Pt3Cu2Al2 (R3m)

The starting structure is that of Cu (Fm-3m), with 3/7 of the Cu replaced by Pt and 2/7 of the Cu replaced by Al in one ordered arrangement.

How was it computed?
r2SCAN: meta-GGA DFT, gave the structure
PBEsol: plane-wave DFT, relaxed for itself
PET-MAD-S 1.6: machine-learned potential, relaxed for itself

Computing times, on virtual CPUs of a shared AMD EPYC server
Method | k-points | One run
r2SCAN | 16×16×16 | 2.2 min on 4 CPUs
PBEsol | 16×16×16 | 2.3 min on 2 CPUs
r2SCAN+SOC | 16×16×16 | 3.2 min on 6 CPUs
PET-MAD-S 1.6 | n/a | under 1 s on 1 CPU
One run is the wall time to compute the 7-atom cell from scratch, at fixed geometry with those k-points, plus any analysis of its bands, orbitals and charges, which differs between methods.

The density of states is a broadened average over interpolated bands, and can be 20% or more from the value at the Fermi level itself.

Where are the atoms?
data_Pt3Cu2Al2
_symmetry_space_group_name_H-M 'R3m'
_symmetry_Int_Tables_number 160
_cell_length_a 2.806
_cell_length_b 2.806
_cell_length_c 43.552
_cell_angle_alpha 90
_cell_angle_beta 90
_cell_angle_gamma 120
loop_
_atom_site_label
_atom_site_fract_x
_atom_site_fract_y
_atom_site_fract_z
Al1 0 0 0.9985
Al2 0 0 0.8578
Cu1 0 0 0.146
Cu2 0 0 0.5698
Pt1 0 0 0.7095
Pt2 0 0 0.4315
Pt3 0 0 0.2867

What does the calculation predict?
Formation energy (eV/atom): r2SCAN gives −0.367, PBEsol gives −0.336, PET-MAD-S 1.6 gives −0.349
Bulk modulus (GPa): PET-MAD-S 1.6 gives 159
Density of states within 0.4 eV of E_F (states/eV per atom): r2SCAN gives 0.42, PBEsol gives 0.46

What is known of its stability?
At 0 K, PET-MAD-S 1.6 finds no imaginary vibration in a supercell of 28 atoms.